Relaxed structures: TaSi2C3

One point defect at a time was put into TaSi2C3: Ta-on-Si antisite (site 3 of 4); C-on-Si antisite (site 4 of 4); Si interstitial. The perfect cell has 36 atoms. Its lattice was held, and the atoms relaxed.

A neutral Ta-on-Si antisite (site 3 of 4) in TaSi2C3 (Cm), 36-atom cell, relaxed in r2SCAN:
36
Lattice="6.0131 4.762 -0.0619 -6.0131 4.762 0.0619 -2.1633 0 7.3598" pbc="T T T"
C 3.796 3.159 0.139
C -2.387 4.762 0.137
C 3.796 6.365 0.139
C 1.393 4.762 0.298
C 1.203 1.636 0.485
C 1.203 7.888 0.485
Ta 0.773 3.295 1.577
Ta 0.773 6.228 1.577
Ta -5.219 4.762 1.651
Si -1.469 4.762 1.781
Si -2.058 1.594 2.104
Si -2.058 7.929 2.104
C 4.864 4.762 2.417
C -1.098 3.134 2.647
C -1.098 6.39 2.647
C 2.305 3.169 3.01
C 2.305 6.355 3.01
C -4.275 4.762 3.429
Si 2.087 4.762 3.982
Si -3.942 3.114 4.178
Si -3.942 6.41 4.178
Si -0.674 3.24 4.497
Ta -6.411 4.762 4.462
Si -0.674 6.284 4.497
C 0.393 4.762 4.939
C 0.411 1.818 5.099
C 0.411 7.706 5.099
C 3.605 4.762 5.173
C -2.409 3.202 5.272
C -2.409 6.322 5.272
Ta -2.543 1.597 6.55
Ta -2.554 4.762 6.642
Ta -2.543 7.926 6.55
Si 0.816 4.762 6.827
Si -5.336 3.115 7.006
Si -5.336 6.409 7.006

A neutral Ta-on-Si antisite (site 3 of 4) in TaSi2C3 (Cm), 36-atom cell, relaxed in PBEsol:
36
Lattice="5.9937 4.7493 -0.0684 -5.9937 4.7493 0.0684 -2.1644 0 7.3448" pbc="T T T"
C 3.754 3.168 0.143
C 3.754 6.331 0.143
C -2.269 4.749 0.216
C 1.257 1.589 0.439
C 1.299 4.749 0.409
C 1.257 7.91 0.439
Ta 0.729 3.189 1.574
Ta -5.231 4.749 1.644
Ta 0.729 6.31 1.574
Si -2.054 1.59 2.098
Si -2.006 4.749 2.112
Si -2.054 7.909 2.098
C 4.835 4.749 2.452
C -1.113 3.154 2.631
C -1.113 6.344 2.631
C 2.268 3.167 2.98
C 2.268 6.331 2.98
C -3.752 4.749 3.101
Si 2.044 4.749 3.98
Si -3.873 3.14 4.095
Si -3.873 6.359 4.095
Si -0.644 3.198 4.478
Ta -6.558 4.749 4.54
Si -0.644 6.301 4.478
C 0.471 1.728 5.026
C 0.368 4.749 4.957
C 0.471 7.771 5.026
C 3.525 4.749 5.192
C -2.378 3.179 5.264
C -2.378 6.319 5.264
Ta -2.559 1.601 6.571
Ta -2.549 4.749 6.603
Ta -2.559 7.897 6.571
Si 0.748 4.749 6.851
Si -5.257 3.142 6.97
Si -5.257 6.356 6.97

A neutral C-on-Si antisite (site 4 of 4) in TaSi2C3 (Cm), 36-atom cell, relaxed in r2SCAN:
36
Lattice="6.0131 4.762 -0.0619 -6.0131 4.762 0.0619 -2.1633 0 7.3598" pbc="T T T"
C 3.688 3.175 0.138
C -2.341 4.596 0.124
C 3.672 6.515 0.062
C 1.539 7.937 0.218
C 1.205 1.559 0.476
C 1.205 4.79 0.476
Ta 0.799 6.491 1.529
Ta 0.789 3.175 1.605
Ta -5.214 4.62 1.591
Si -2.04 1.619 2.106
Si -2.04 4.73 2.106
Si -1.963 7.937 2.075
C -1.073 3.175 2.624
C 4.934 4.768 2.556
C -1.079 6.343 2.618
C 2.309 3.175 3.015
C 2.303 6.367 3.033
C -3.71 4.744 3.095
Si 2.115 4.762 4.038
Si -3.891 3.175 4.141
Si -3.899 6.349 4.1
Si -0.639 3.175 4.486
Si -0.649 6.352 4.514
Si -6.662 4.759 4.576
C 0.37 1.587 4.987
C 0.37 4.762 4.987
C 3.598 4.764 5.228
C 0.433 7.937 5.155
C -2.355 3.175 5.294
C -2.415 6.347 5.29
Ta -2.599 1.591 6.591
Ta -2.599 4.758 6.591
Ta -2.495 7.937 6.66
C -5.312 3.175 6.937
Si 0.681 4.798 6.892
Si -5.332 6.314 6.954

A neutral C-on-Si antisite (site 4 of 4) in TaSi2C3 (Cm), 36-atom cell, relaxed in PBEsol:
36
Lattice="5.9937 4.7493 -0.0684 -5.9937 4.7493 0.0684 -2.1644 0 7.3448" pbc="T T T"
C 3.657 6.529 0.048
C 3.7 3.166 0.13
C -2.337 4.553 0.117
C 1.529 7.916 0.231
C 1.224 1.557 0.471
C 1.224 4.776 0.471
Ta 0.789 6.459 1.535
Ta 0.762 3.166 1.597
Ta -5.205 4.622 1.603
Si -2.038 1.619 2.091
Si -2.038 4.714 2.091
Si -1.978 7.916 2.079
C 4.911 4.755 2.542
C -1.087 3.166 2.628
C -1.083 6.327 2.61
C 2.288 3.166 2.994
C 2.281 6.352 3.022
C -3.713 4.73 3.091
Si 2.09 4.75 4.02
Si -3.898 3.166 4.146
Si -3.903 6.332 4.089
Si -0.637 3.166 4.477
Si -0.647 6.339 4.508
Si -6.64 4.743 4.576
C 0.366 1.583 4.971
C 0.366 4.75 4.971
C 3.578 4.747 5.211
C 0.423 7.916 5.171
C -2.354 3.166 5.292
C -2.416 6.335 5.28
Ta -2.585 1.588 6.583
Ta -2.585 4.745 6.583
Ta -2.492 7.916 6.637
C -5.301 3.166 6.931
Si 0.698 4.793 6.867
Si -5.296 6.289 6.935

A neutral Si interstitial in TaSi2C3 (Cm), 36-atom cell, relaxed in r2SCAN:
37
Lattice="6.0131 4.762 -0.0619 -6.0131 4.762 0.0619 -2.1633 0 7.3598" pbc="T T T"
C 3.698 6.405 0.024
C -2.315 4.706 0.086
C 3.853 3.175 0.158
C 1.16 7.937 0.447
C 1.436 1.618 0.466
C 1.436 4.731 0.466
Ta 0.787 3.175 1.598
Ta 0.736 6.335 1.613
Si -1.444 1.564 1.731
Ta -5.277 4.776 1.675
Si -1.444 4.786 1.731
Si -2.108 7.937 2.17
C 4.835 4.753 2.629
C -1.178 6.358 2.69
C -1.174 3.175 2.75
C 2.27 3.175 3.106
C 2.117 6.485 3.222
C -3.896 4.626 3.284
Si -5.058 3.175 3.646
Si -2.779 3.175 3.668
Si 2.07 4.83 4.075
Si -3.943 6.281 4.137
Si -0.854 6.254 4.547
Si -0.476 3.175 4.612
Si -6.868 4.858 4.609
C 0.391 1.566 5.007
C 0.391 4.783 5.007
C -0.045 7.937 5.095
C 3.492 4.859 5.274
C -2.521 6.252 5.336
C -2.162 3.175 5.367
Ta -2.541 7.937 6.522
Ta -2.484 1.633 6.708
Ta -2.484 4.716 6.708
Si -5.409 3.175 6.946
Si 0.792 4.761 6.886
Si -5.222 6.351 6.947

A neutral Si interstitial in TaSi2C3 (Cm), 36-atom cell, relaxed in PBEsol:
37
Lattice="5.9937 4.7493 -0.0684 -5.9937 4.7493 0.0684 -2.1644 0 7.3448" pbc="T T T"
C 3.69 6.386 0.025
C -2.304 4.695 0.094
C 3.848 3.166 0.155
C 1.429 1.628 0.459
C 1.428 4.704 0.459
C 1.163 7.915 0.459
Ta 0.764 3.166 1.625
Ta 0.737 6.299 1.606
Si -1.453 1.553 1.744
Ta -5.257 4.783 1.675
Si -1.453 4.78 1.744
Si -2.101 7.916 2.16
C 4.824 4.735 2.624
C -1.167 3.166 2.741
C -1.17 6.347 2.692
C 2.26 3.166 3.091
C 2.11 6.471 3.197
C -3.884 4.61 3.266
Si 0.926 7.916 3.56
Si -2.774 3.166 3.662
Si 2.05 4.818 4.045
Si -3.944 6.264 4.113
Si -0.858 6.229 4.547
Si -0.465 3.166 4.6
Si -6.852 4.853 4.616
C 0.388 1.556 4.991
C 0.388 4.777 4.991
C -0.059 7.916 5.089
C 3.461 4.853 5.261
C -2.533 6.229 5.33
C -2.156 3.166 5.364
Ta -2.528 7.916 6.512
Ta -2.483 1.626 6.691
Ta -2.483 4.707 6.691
Si -5.395 3.166 6.936
Si 0.792 4.741 6.861
Si -5.202 6.34 6.93
